Relaxed structures: TaNb5P6

Biaxial strain was applied to TaNb5P6 in the (010) plane. Positive strain is tensile. Indices refer to the conventional cell of the ordered crystal (Imm2). On the tetragonal axes of the simpler crystal in which Nb and Ta aren't told apart, (010) is of the type {100}. The atoms and the rest of the lattice relaxed, so that the only stress is the imposed one.

TaNb5P6 (Imm2), -2.4% biaxial strain in the (010) plane, relaxed in PBE (GPAW):
{"group": "Imm2", "cell": {"a": 3.26, "b": 10.249, "c": 11.146}, "sites": [["Nb", "2b", 0, 0.5, 0.4985], ["Nb", "4d", 0, 0.1665, 0.4987], ["Nb", "4d", 0, 0.3335, 0.75], ["P", "2a", 0, 0, 0.1687], ["P", "2b", 0, 0.5, 0.9171], ["P", "4d", 0, 0.1668, 0.9172], ["P", "4d", 0, 0.3331, 0.1688], ["Ta", "2a", 0, 0, 0.7503]]}

TaNb5P6 (Imm2), -1.2% biaxial strain in the (010) plane, relaxed in PBE (GPAW):
{"group": "Imm2", "cell": {"a": 3.3, "b": 10.141, "c": 11.283}, "sites": [["Nb", "2b", 0, 0.5, 0.4991], ["Nb", "4d", 0, 0.1665, 0.4994], ["Nb", "4d", 0, 0.3335, 0.7501], ["P", "2a", 0, 0, 0.1679], ["P", "2b", 0, 0.5, 0.9172], ["P", "4d", 0, 0.1669, 0.9173], ["P", "4d", 0, 0.333, 0.1681], ["Ta", "2a", 0, 0, 0.7503]]}

TaNb5P6 (Imm2), +1.2% biaxial strain in the (010) plane, relaxed in PBE (GPAW):
{"group": "Imm2", "cell": {"a": 3.381, "b": 9.941, "c": 11.558}, "sites": [["Nb", "2b", 0, 0.5, 0.5003], ["Nb", "4d", 0, 0.1664, 0.5007], ["Nb", "4d", 0, 0.3336, 0.7498], ["P", "2a", 0, 0, 0.1665], ["P", "2b", 0, 0.5, 0.9174], ["P", "4d", 0, 0.1669, 0.9174], ["P", "4d", 0, 0.333, 0.1669], ["Ta", "2a", 0, 0, 0.7503]]}

TaNb5P6 (Imm2), +2.4% biaxial strain in the (010) plane, relaxed in PBE (GPAW):
{"group": "Imm2", "cell": {"a": 3.421, "b": 9.849, "c": 11.695}, "sites": [["Nb", "2b", 0, 0.5, 0.5008], ["Nb", "4d", 0, 0.1664, 0.5014], ["Nb", "4d", 0, 0.3336, 0.7496], ["P", "2a", 0, 0, 0.1659], ["P", "2b", 0, 0.5, 0.9175], ["P", "4d", 0, 0.1669, 0.9174], ["P", "4d", 0, 0.333, 0.1665], ["Ta", "2a", 0, 0, 0.7501]]}

TaNb5P6 (Imm2), +2.4% biaxial strain in the (010) plane, other dimensions held, relaxed in PBE (GPAW):
{"group": "Imm2", "cell": {"a": 3.421, "b": 10.038, "c": 11.695}, "sites": [["Nb", "2b", 0, 0.5, 0.5003], ["Nb", "4d", 0, 0.1664, 0.5008], ["Nb", "4d", 0, 0.3336, 0.7498], ["P", "2a", 0, 0, 0.1664], ["P", "2b", 0, 0.5, 0.9174], ["P", "4d", 0, 0.1669, 0.9173], ["P", "4d", 0, 0.3332, 0.167], ["Ta", "2a", 0, 0, 0.7503]]}
